Relaxed structures: TiH2

Hydrostatic pressure was applied to TiH2. The atoms and the lattice relaxed at each pressure.

TiH2 (I4/mmm), relaxed in r2SCAN+rVV10 (VASP):
{"group": "I4/mmm", "cell": {"a": 3.198, "c": 4.154}, "sites": [["H", "4d", 0, 0.5, 0.25], ["Ti", "2a", 0, 0, 0]]}

TiH2 (I4/mmm), at 3 GPa, relaxed in PBEsol (VASP):
{"group": "I4/mmm", "cell": {"a": 3.163, "c": 4.093}, "sites": [["H", "4d", 0, 0.5, 0.25], ["Ti", "2a", 0, 0, 0]]}

TiH2 (I4/mmm), at 3 GPa, relaxed in r2SCAN+rVV10 (VASP):
{"group": "I4/mmm", "cell": {"a": 3.181, "c": 4.117}, "sites": [["H", "4d", 0, 0.5, 0.25], ["Ti", "2a", 0, 0, 0]]}

TiH2 (I4/mmm), at 3 GPa, relaxed in LDA (SIESTA):
{"group": "I4/mmm", "cell": {"a": 3.146, "c": 4.045}, "sites": [["H", "4d", 0, 0.5, 0.25], ["Ti", "2a", 0, 0, 0]]}

TiH2 (I4/mmm), at 6 GPa, relaxed in PBEsol (VASP):
{"group": "I4/mmm", "cell": {"a": 3.149, "c": 4.054}, "sites": [["H", "4d", 0, 0.5, 0.25], ["Ti", "2a", 0, 0, 0]]}

TiH2 (I4/mmm), at 6 GPa, relaxed in r2SCAN+rVV10 (VASP):
{"group": "I4/mmm", "cell": {"a": 3.166, "c": 4.082}, "sites": [["H", "4d", 0, 0.5, 0.25], ["Ti", "2a", 0, 0, 0]]}

TiH2 (I4/mmm), at 6 GPa, relaxed in LDA (SIESTA):
{"group": "I4/mmm", "cell": {"a": 3.132, "c": 4.008}, "sites": [["H", "4d", 0, 0.5, 0.25], ["Ti", "2a", 0, 0, 0]]}

TiH2 (I4/mmm), at 9 GPa, relaxed in PBEsol (VASP):
{"group": "I4/mmm", "cell": {"a": 3.138, "c": 4.015}, "sites": [["H", "4d", 0, 0.5, 0.25], ["Ti", "2a", 0, 0, 0]]}

TiH2 (I4/mmm), at 9 GPa, relaxed in r2SCAN+rVV10 (VASP):
{"group": "I4/mmm", "cell": {"a": 3.152, "c": 4.05}, "sites": [["H", "4d", 0, 0.5, 0.25], ["Ti", "2a", 0, 0, 0]]}

TiH2 (I4/mmm), at 9 GPa, relaxed in LDA (SIESTA):
{"group": "I4/mmm", "cell": {"a": 3.122, "c": 3.972}, "sites": [["H", "4d", 0, 0.5, 0.25], ["Ti", "2a", 0, 0, 0]]}

TiH2 (I4/mmm), at 12 GPa, relaxed in PBEsol (VASP):
{"group": "I4/mmm", "cell": {"a": 3.126, "c": 3.982}, "sites": [["H", "4d", 0, 0.5, 0.25], ["Ti", "2a", 0, 0, 0]]}

TiH2 (I4/mmm), at 12 GPa, relaxed in LDA (Quantum ESPRESSO):
{"group": "I4/mmm", "cell": {"a": 3.107, "c": 3.952}, "sites": [["H", "4d", 0, 0.5, 0.25], ["Ti", "2a", 0, 0, 0]]}

TiH2 (I4/mmm), at 12 GPa, relaxed in r2SCAN+rVV10 (VASP):
{"group": "I4/mmm", "cell": {"a": 3.139, "c": 4.019}, "sites": [["H", "4d", 0, 0.5, 0.25], ["Ti", "2a", 0, 0, 0]]}
